Crystal record: Rb2Cr4O7 (Cm)

The starting structure is that of Rb2In4O7 (P-31m), with In replaced by Cr.

Method
VASP relaxed the atoms and the lattice in PBE+U, with PBE PAW potentials (O, Cr_pv, Rb_sv), a 520 eV cutoff, Gaussian smearing of 0.05 eV, U = 3.7 eV on Cr d and 5×5×3 k-points along the computed cell's own vectors. r2SCAN was run once at that geometry, with no U, from the same starting spins. Its potential for Cr has the 3p shell in the core. The spins are collinear and spin–orbit coupling is left out, so no moment has an orbital part. An atom's moment is the part within a sphere round it, so the atoms' moments needn't add up to the cell's. In a test, such moments on V to Ni lay typically 0.2 to 0.4 μB from measured ordered moments. In a test, a search of spin orders like the one below ended with antiparallel spins for three in four known antiferromagnets, and with parallel ones for seven in eight ferromagnets.

Computing times, on virtual CPUs of a shared Intel Xeon server
Method | k-points | Work | Runs | Total CPU time
PBE+U (VASP) | 5×5×3 | 1 cell of 13 atoms, relaxed | 19 | 7 h
r2SCAN (VASP) | 5×5×3 | 1 cell of 13 atoms, fixed geometry | 1 | 37 min
A total includes any relaxation, mostly from another method's geometry, and further runs for band edges, spin states, other properties or references, whose cells and meshes can differ.

The PBE+U formation energy is against the pure elements, each relaxed by the same method but with no U on Cr. It includes the fitted corrections of Wang et al. (2021) that the Materials Project uses: −0.687 eV for each O and −1.999 eV for each Cr. In a test on known compounds, such values lay typically 0.05 eV per atom from measured enthalpies, and over 0.18 in one case of ten. It doesn't show whether the crystal is stable against other compounds.

Results
Net spin moment of the 13-atom cell: PBE+U gives 12.00 μB, r2SCAN gives 12.00 μB
Formation energy: PBE+U gives −2.035 eV/atom
Volume: PBE+U gives 13.27 Å³ per atom

In PBE+U the state given has parallel spins, and a gap at the computed k-points. Its spins started with sizes of 4 μB on Cr. The crystal was first relaxed from a start with parallel spins, and two other patterns of signs were then tried at that geometry. The first state was taken further. The nearest other had antiparallel spins that cancel, and lay 52 meV per atom of Cr above it. An order that wasn't tried may lie lower. While the symmetry was kept, the lowest of these states had partly filled d levels and no gap. So it was relaxed again with no symmetry, which lets the d orbitals fill otherwise. That lowered it by 29 meV per atom, and gave the structure and values here. The orders weren't compared again. Any distortions of under 0.02 Å were then averaged out. The crystal started in the space group P-31m and ended in Cm. That change may belong to this one state at 0 K, and need not be seen in a sample.

Structure
The crystal is monoclinic (Cm). Its 13-atom cell in JSON:
{"lattice_angstrom": [[5.3942, 0.0979, 0.0414], [-2.6124, 4.5248, -0.0827], [0.0546, -0.0945, 6.994]], "species": ["O", "O", "O", "O", "O", "O", "O", "Cr", "Cr", "Cr", "Cr", "Rb", "Rb"], "fractional": [[0.3459, 0.005, 0.6539], [0.653, 0.6585, 0.6539], [0.373, 0.3528, 0.3323], [0.9994, 0.6404, 0.3397], [0.9994, 0.3371, 0.6439], [0.9994, 0.0016, 0.0106], [0.6259, 0.9792, 0.3323], [0.9994, 0.9935, 0.7332], [0.6672, 0.3313, 0.4924], [0.9994, 0.0079, 0.2887], [0.3317, 0.6635, 0.4924], [0.3282, 0.6656, 0.0007], [0.6707, 0.3369, 0.0007]]}

Spin moments in μB, in the same order of atoms:
PBE+U: −0.07 −0.07 −0.04 −0.07 −0.05 −0.07 −0.04 2.89 3.02 3.07 3.02 0.00 0.00
r2SCAN: −0.04 −0.04 −0.01 −0.05 −0.02 −0.04 −0.01 2.80 2.97 3.04 2.97 0.00 0.00